Crystal record: LiAgIn2Se3Te (P1)

LiAgIn2Se3Te was derived from Cu2Al2Se3Te (C2) by replacing Cu by Li, then replacing 50% of the Li by Ag in an ordered pattern, then replacing Al by In.

r2SCAN: meta-GGA DFT (our DFT code), gave the structure
HSE06: hybrid DFT (VASP), at the r2SCAN geometry
PBEsol: plane-wave DFT (our DFT code), relaxed for itself

Computing times, on virtual CPUs of a shared AMD EPYC server
Method | k-points | One run
r2SCAN (our DFT code) | 5×5×5 | 3.5 min on 1 CPU
PBEsol (our DFT code) | 5×5×5 | 2.5 min on 1 CPU
r2SCAN+SOC (our DFT code) | 5×5×5 | 6.3 min on 2 CPUs
PBE0 (VASP) | 3×3×3 | not given
HSE06 (VASP) | 3×3×3 | not given
One run is the wall time to compute the 8-atom cell from scratch, at fixed geometry with those k-points, plus any analysis of its bands, orbitals and charges, which differs between methods.

Spin-orbit coupling is left out of the properties listed below, though the crystal holds Te.

Property | Method and value
Band gap (eV) | r2SCAN gives 1.23, HSE06 gives 1.69, PBEsol gives 0.72
Formation energy (eV/atom) | r2SCAN gives −0.733, PBEsol gives −0.549
Volume per atom (Å³) | r2SCAN gives 28.71, PBEsol gives 27.93
Bulk modulus (GPa) | PBEsol gives 38

In r2SCAN the gap is direct; the valence edge is mainly Se p and Te p. PBE0 typically makes a semiconductor's gap 0.5 eV too wide. The hybrid PBE0 in the program VASP disagrees on the band gap, giving 2.29 eV.

At 0 K, r2SCAN finds no imaginary vibration at the zone centre.

{"space_group": "P1 (No. 1)", "abc_angstrom": [6.138, 6.238, 7.384], "angles": [114.17, 114.41, 90.23], "sites": [["In", "1a", 0.3956, 0.6164, 0.7451], ["In", "1a", 0.6464, 0.3849, 0.2517], ["Ag", "1a", 0.8728, 0.1301, 0.7346], ["Li", "1a", 0.1285, 0.8675, 0.2736], ["Se", "1a", 0.7689, 0.5079, 0.0032], ["Se", "1a", 0.0182, 0.2558, 0.4923], ["Se", "1a", 0.5081, 0.7421, 0.4927], ["Te", "1a", 0.2541, 0.9952, 0.0068]]}